Pd2LiCd5 (Cmmm)

This crystal was built from PdAu3 (I4/mmm) by replacing 83.3% of the Au by Cd in an ordered pattern, then replacing Au by Li.

The geometry is from r2SCAN (500 eV cutoff) under symmetry constraints. Values from the hybrid HSE06, PBEsol and the machine-learned potential PET-OMat-S follow a separate relaxation.

Computing times, on virtual CPUs of a shared AMD EPYC server
Method | k-points | One run
r2SCAN | 8×8×7 | 82 s on 1 CPU
PBEsol | 8×8×7 | 62 s on 1 CPU
r2SCAN+SOC | 8×8×7 | 98 s on 2 CPUs
HSE06 | 7×7×6 | 53 s on 8 CPUs
PET-OMat-S | n/a | under 1 s on 1 CPU
One run is the wall time to compute the 8-atom cell from scratch, at fixed geometry with those k-points, plus any analysis of its bands, orbitals and charges, which differs between methods.

HSE06 tends to make a metal's bands too wide and its moments too large, so a GGA is often nearer to measurement. The density of states is a broadened average over interpolated bands, and can be 20% or more from the value at the Fermi level itself.

The crystal is orthorhombic (Cmmm). Its primitive cell in extended XYZ format, in Å:
8
Lattice="-2.1197 2.1197 3.9414 2.1197 -2.1197 3.9414 4.2709 4.2709 0" pbc="T T T"
Pd 0 0 0
Pd 2.135 2.135 3.941
Li 0 0 3.941
Cd 2.135 2.135 0
Cd -0.02 2.1 1.971
Cd 4.291 2.171 1.971
Cd 2.1 -0.02 1.971
Cd 2.171 4.291 1.971

Property | Method and value
Formation energy (eV/atom) | r2SCAN gives −0.321, HSE06 gives −0.395, PBEsol gives −0.313, PET-OMat-S gives −0.301
Volume per atom (Å³) | r2SCAN gives 17.84, HSE06 gives 18.10, PBEsol gives 17.36, PET-OMat-S gives 18.64
Bulk modulus (GPa) | PET-OMat-S gives 74
Density of states at E_F (states/eV per atom) | r2SCAN gives 0.32, HSE06 gives 0.26, PBEsol gives 0.33
Highest phonon at Γ (cm⁻¹) | r2SCAN gives 335, HSE06 gives 335, PBEsol gives 344, PET-OMat-S gives 291

It has no band gap in r2SCAN. It has none in HSE06 either.

At 0 K, r2SCAN finds no imaginary vibration at the zone centre, though HSE06 finds a vibration that is very soft or unstable.